Relaxed structures from a DFT study of B on Zn's site in ZnO (P63mc)

They can include metastable forms, forms that only their symmetry keeps from distorting, and reference structures, such as a clean host or a free molecule. Many lattices were held, and may come from another functional.

A supercell with the defect (1 B, 36 O and 35 Zn atoms, charge +1), relaxed in r2SCAN:
72
Lattice="9.7223 0 0 4.8612 8.4198 0 0 0 10.4402" pbc="T T T"
B 9.726 1.874 0.011
Zn 9.726 7.487 0.019
O 9.719 1.869 1.541
O 3.232 1.873 1.959
O 6.485 1.873 1.958
O 4.858 4.676 1.976
O 8.099 4.669 1.958
O 11.339 4.669 1.958
O 6.472 7.486 1.959
O 9.719 7.482 1.994
O 12.966 7.486 1.959
Zn 1.59 0.949 2.517
Zn 8.124 0.948 2.517
Zn 9.718 3.709 2.516
Zn 4.857 0.939 2.615
Zn 3.238 3.74 2.623
Zn 6.476 3.74 2.623
Zn 4.857 6.544 2.623
Zn 8.093 6.544 2.615
Zn 11.344 6.543 2.615
O 1.605 0.948 4.499
O 8.121 0.948 4.499
O 9.724 3.725 4.499
O 4.863 0.947 4.602
O 3.23 3.737 4.605
O 6.496 3.737 4.605
O 8.096 6.546 4.603
O 11.354 6.546 4.602
O 4.863 6.565 4.605
Zn 3.221 1.857 5.223
Zn 6.507 1.857 5.222
Zn 9.725 1.874 5.184
Zn 4.864 4.68 5.198
Zn 8.131 4.669 5.222
Zn 11.32 4.669 5.222
Zn 6.487 7.515 5.223
Zn 9.726 7.487 5.218
Zn 12.964 7.515 5.222
O 9.719 1.87 7.147
O 3.203 1.844 7.233
O 6.513 1.844 7.233
O 4.858 4.676 7.185
O 8.138 4.659 7.233
O 11.3 4.659 7.233
O 6.483 7.525 7.233
O 9.719 7.483 7.206
O 12.956 7.525 7.232
Zn 4.857 0.932 7.826
Zn 3.237 3.74 7.798
Zn 6.477 3.74 7.797
Zn 4.857 6.545 7.798
Zn 8.1 6.548 7.826
Zn 11.338 6.547 7.826
Zn 1.563 0.964 7.889
Zn 8.152 0.964 7.889
Zn 9.718 3.678 7.889
O 4.864 0.954 9.828
O 3.239 3.742 9.783
O 6.488 3.742 9.783
O 8.09 6.543 9.828
O 11.359 6.543 9.828
O 4.864 6.556 9.784
O 1.266 1.144 9.946
O 8.461 1.144 9.946
O 9.724 3.332 9.945
Zn 3.2 1.896 10.434
Zn 6.53 1.896 10.434
Zn 8.108 4.631 10.434
Zn 11.343 4.631 10.433
Zn 4.864 4.681 10.432
Zn 6.443 7.516 10.434
Zn 13.008 7.516 10.434

A supercell with the defect (1 B, 96 O and 95 Zn atoms, charge +1), relaxed in r2SCAN:
192
Lattice="12.9631 0 0 6.4815 11.2264 0 0 0 15.6603" pbc="T T T"
Zn 3.167 1.891 -0.001
Zn 9.796 1.891 -0.001
B 12.963 1.871 0.011
Zn 11.364 4.606 -0.001
Zn 14.563 4.605 -0.001
Zn 12.964 7.48 0.005
Zn 11.339 10.295 0.005
Zn 14.589 10.295 0.005
Zn 17.878 10.346 -0.001
O 12.962 1.871 1.544
O 3.221 1.874 1.963
O 6.481 1.867 1.965
O 9.741 1.874 1.963
O 4.86 4.677 1.969
O 8.101 4.678 1.969
O 11.349 4.66 1.963
O 14.576 4.659 1.963
O 6.481 7.484 1.968
O 9.725 7.486 1.965
O 12.963 7.483 1.979
O 16.2 7.486 1.965
O 8.089 10.305 1.962
O 11.341 10.292 1.979
O 14.584 10.291 1.979
O 17.836 10.305 1.963
Zn 1.583 0.955 2.529
Zn 11.378 0.956 2.53
Zn 12.962 3.7 2.529
Zn 4.855 0.939 2.601
Zn 8.106 0.939 2.601
Zn 3.249 3.747 2.61
Zn 6.481 3.74 2.607
Zn 9.712 3.748 2.61
Zn 4.858 6.55 2.606
Zn 8.103 6.55 2.606
Zn 11.342 6.542 2.601
Zn 14.583 6.542 2.601
Zn 6.481 9.344 2.61
Zn 9.716 9.358 2.601
Zn 12.962 9.355 2.616
Zn 16.209 9.358 2.601
O 1.593 0.952 4.504
O 11.371 0.952 4.505
O 12.963 3.711 4.504
O 4.855 0.938 4.58
O 8.109 0.938 4.58
O 3.239 3.741 4.581
O 6.482 3.742 4.587
O 9.725 3.742 4.581
O 4.861 6.55 4.587
O 8.104 6.55 4.587
O 11.345 6.544 4.58
O 14.582 6.543 4.58
O 6.482 9.358 4.581
O 9.718 9.361 4.58
O 12.964 9.356 4.596
O 16.209 9.36 4.58
Zn 3.225 1.865 5.196
Zn 6.482 1.868 5.218
Zn 9.739 1.866 5.196
Zn 12.964 1.872 5.229
Zn 4.86 4.677 5.222
Zn 8.105 4.677 5.222
Zn 11.357 4.668 5.196
Zn 14.57 4.668 5.196
Zn 6.482 7.487 5.222
Zn 9.727 7.487 5.218
Zn 12.964 7.482 5.221
Zn 16.201 7.487 5.218
Zn 8.1 10.308 5.196
Zn 11.341 10.293 5.221
Zn 14.587 10.293 5.221
Zn 17.827 10.308 5.196
O 3.233 1.869 7.18
O 6.481 1.866 7.202
O 9.729 1.869 7.18
O 12.962 1.87 7.195
O 4.854 4.674 7.206
O 8.108 4.674 7.206
O 11.347 4.671 7.18
O 14.578 4.671 7.18
O 6.481 7.491 7.206
O 9.726 7.486 7.202
O 12.963 7.479 7.205
O 16.199 7.486 7.202
O 8.099 10.297 7.18
O 11.338 10.293 7.205
O 14.587 10.293 7.205
O 17.826 10.297 7.18
Zn 1.624 0.932 7.83
Zn 4.853 0.94 7.831
Zn 8.108 0.939 7.831
Zn 11.337 0.932 7.83
Zn 3.23 3.736 7.832
Zn 6.481 3.739 7.825
Zn 9.731 3.736 7.832
Zn 12.962 3.746 7.83
Zn 4.858 6.55 7.824
Zn 8.104 6.55 7.824
Zn 11.341 6.539 7.831
Zn 14.583 6.539 7.831
Zn 6.48 9.366 7.832
Zn 9.714 9.359 7.831
Zn 12.962 9.355 7.825
Zn 16.21 9.358 7.831
O 1.624 0.934 9.81
O 4.852 0.942 9.822
O 8.112 0.942 9.822
O 11.34 0.934 9.81
O 3.228 3.735 9.826
O 6.482 3.739 9.811
O 9.736 3.735 9.826
O 12.964 3.747 9.81
O 11.342 6.538 9.822
O 14.585 6.538 9.822
O 4.858 6.551 9.811
O 8.106 6.551 9.811
O 6.482 9.371 9.826
O 9.712 9.36 9.822
O 12.964 9.356 9.814
O 16.215 9.36 9.822
Zn 6.482 1.869 10.44
Zn 12.964 1.871 10.407
Zn 4.86 4.677 10.423
Zn 8.105 4.677 10.423
Zn 6.482 7.487 10.423
Zn 9.725 7.486 10.44
Zn 12.964 7.484 10.437
Zn 16.202 7.486 10.44
Zn 11.342 10.292 10.437
Zn 14.585 10.292 10.437
Zn 3.232 1.866 10.466
Zn 9.732 1.866 10.467
Zn 11.353 4.673 10.467
Zn 14.574 4.673 10.467
Zn 8.103 10.302 10.466
Zn 17.825 10.302 10.467
O 6.481 1.862 12.433
O 12.962 1.87 12.385
O 4.858 4.676 12.411
O 8.104 4.676 12.411
O 6.481 7.487 12.411
O 9.729 7.488 12.433
O 12.962 7.482 12.426
O 16.196 7.488 12.433
O 11.34 10.291 12.426
O 14.585 10.291 12.426
O 3.202 1.853 12.47
O 9.759 1.853 12.47
O 11.376 4.654 12.47
O 14.548 4.654 12.47
O 8.098 10.331 12.47
O 17.827 10.331 12.47
Zn 3.247 3.746 13.036
Zn 6.48 3.743 13.04
Zn 9.714 3.746 13.036
Zn 4.861 6.548 13.04
Zn 8.1 6.548 13.04
Zn 6.481 9.346 13.036
Zn 12.962 9.355 13.043
Zn 4.854 0.933 13.052
Zn 8.107 0.933 13.053
Zn 1.566 0.966 13.104
Zn 11.394 0.965 13.104
Zn 12.962 3.679 13.104
Zn 11.347 6.544 13.053
Zn 14.578 6.544 13.053
Zn 9.72 9.361 13.052
Zn 16.204 9.36 13.053
O 4.798 0.951 15.043
O 8.166 0.951 15.044
O 3.23 3.737 15.017
O 6.482 3.735 15.022
O 9.733 3.737 15.017
O 11.362 6.488 15.044
O 14.565 6.487 15.044
O 4.856 6.553 15.022
O 8.109 6.553 15.022
O 6.482 9.368 15.017
O 9.678 9.404 15.044
O 12.964 9.356 15.033
O 16.249 9.404 15.044
O 1.256 1.147 15.169
O 11.706 1.146 15.169
O 12.964 3.322 15.168
Zn 6.482 1.861 15.646
Zn 6.482 7.486 15.65
Zn 9.732 7.49 15.646
Zn 16.195 7.49 15.646
Zn 4.861 4.678 15.65
Zn 8.103 4.678 15.65
Zn 8.05 10.346 15.658

A supercell with the defect (1 B, 36 O and 35 Zn atoms, charge +1), relaxed in HSE06 with r2SCAN's correction to the forces for the k-mesh:
72
Lattice="9.7644 0 0 4.8822 8.4562 0 0 0 10.4873" pbc="T T T"
B 9.767 1.882 0.01
Zn 9.767 7.519 0.016
O 9.762 1.878 1.54
O 3.248 1.883 1.968
O 6.513 1.883 1.968
O 4.88 4.697 1.986
O 8.134 4.691 1.968
O 11.391 4.69 1.968
O 6.501 7.518 1.968
O 9.763 7.516 2.001
O 13.024 7.518 1.968
Zn 1.604 0.95 2.522
Zn 8.157 0.951 2.522
Zn 9.762 3.733 2.522
Zn 4.88 0.942 2.626
Zn 3.254 3.758 2.637
Zn 6.504 3.758 2.636
Zn 4.88 6.572 2.637
Zn 8.131 6.574 2.626
Zn 11.393 6.574 2.626
O 1.612 0.952 4.517
O 8.156 0.952 4.517
O 9.766 3.74 4.517
O 4.884 0.951 4.623
O 3.244 3.753 4.627
O 6.523 3.754 4.627
O 4.884 6.592 4.627
O 8.131 6.575 4.623
O 11.401 6.575 4.623
Zn 3.234 1.866 5.245
Zn 6.535 1.866 5.244
Zn 9.767 1.882 5.201
Zn 4.884 4.7 5.226
Zn 8.164 4.689 5.244
Zn 11.369 4.689 5.245
Zn 6.514 7.547 5.244
Zn 9.767 7.519 5.242
Zn 13.019 7.547 5.244
O 9.761 1.878 7.176
O 4.879 4.696 7.221
O 9.762 7.515 7.241
O 3.216 1.852 7.266
O 6.542 1.853 7.266
O 8.173 4.679 7.266
O 11.349 4.678 7.266
O 6.511 7.558 7.266
O 13.012 7.558 7.266
Zn 3.25 3.756 7.833
Zn 6.507 3.756 7.833
Zn 4.879 6.575 7.833
Zn 4.878 0.936 7.862
Zn 1.566 0.97 7.922
Zn 8.191 0.97 7.921
Zn 9.76 3.69 7.922
Zn 8.135 6.576 7.861
Zn 11.387 6.575 7.862
O 3.253 3.758 9.829
O 6.515 3.758 9.829
O 4.884 6.583 9.829
O 4.884 0.958 9.872
O 8.124 6.57 9.872
O 11.408 6.57 9.872
O 1.265 1.151 9.993
O 8.504 1.152 9.993
O 9.766 3.339 9.993
Zn 3.213 1.91 10.486
Zn 6.555 1.91 10.486
Zn 8.136 4.648 10.485
Zn 11.397 4.648 10.486
Zn 4.884 4.7 10.479
Zn 6.465 7.542 10.486
Zn 13.068 7.542 10.486

A supercell with the defect (1 B, 36 O and 35 Zn atoms, charge +1), relaxed in PBEsol with r2SCAN's correction to the forces for the k-mesh:
72
Lattice="9.708 0 0 4.854 8.4074 0 0 0 10.449" pbc="T T T"
B 9.711 1.872 0.01
Zn 9.712 7.477 0.018
O 9.705 1.867 1.541
O 3.228 1.87 1.959
O 6.476 1.87 1.959
O 4.851 4.669 1.974
O 8.087 4.663 1.958
O 11.323 4.663 1.959
O 6.464 7.475 1.958
O 9.706 7.472 1.992
O 12.947 7.475 1.959
Zn 1.587 0.947 2.52
Zn 8.115 0.948 2.521
Zn 9.703 3.703 2.521
Zn 4.851 0.937 2.619
Zn 3.233 3.735 2.627
Zn 6.466 3.735 2.627
Zn 4.851 6.534 2.626
Zn 8.082 6.535 2.619
Zn 11.327 6.535 2.619
O 1.603 0.947 4.501
O 8.11 0.947 4.501
O 9.71 3.72 4.501
O 4.857 0.947 4.604
O 3.226 3.732 4.606
O 6.487 3.733 4.606
O 8.084 6.538 4.604
O 11.337 6.537 4.604
O 4.857 6.557 4.606
Zn 3.216 1.855 5.229
Zn 6.5 1.855 5.23
Zn 9.712 1.872 5.192
Zn 4.857 4.674 5.204
Zn 8.12 4.663 5.23
Zn 11.303 4.662 5.23
Zn 6.478 7.506 5.229
Zn 9.712 7.477 5.224
Zn 12.945 7.506 5.23
O 3.197 1.839 7.235
O 6.503 1.84 7.236
O 9.704 1.865 7.156
O 4.849 4.668 7.189
O 8.126 4.651 7.236
O 11.281 4.651 7.235
O 6.473 7.513 7.235
O 9.704 7.471 7.21
O 12.935 7.514 7.236
Zn 4.849 0.929 7.835
Zn 3.23 3.732 7.804
Zn 6.467 3.733 7.805
Zn 4.849 6.535 7.804
Zn 8.087 6.537 7.834
Zn 11.32 6.536 7.834
Zn 1.559 0.961 7.904
Zn 8.138 0.961 7.905
Zn 9.703 3.671 7.904
O 4.856 0.954 9.833
O 3.233 3.736 9.788
O 6.48 3.737 9.789
O 4.857 6.547 9.788
O 8.079 6.534 9.833
O 11.343 6.533 9.833
O 1.265 1.142 9.953
O 8.448 1.142 9.954
O 9.711 3.329 9.953
Zn 3.193 1.893 10.445
Zn 6.521 1.893 10.445
Zn 8.098 4.625 10.445
Zn 11.325 4.623 10.446
Zn 4.857 4.674 10.44
Zn 6.435 7.505 10.445
Zn 12.989 7.504 10.445
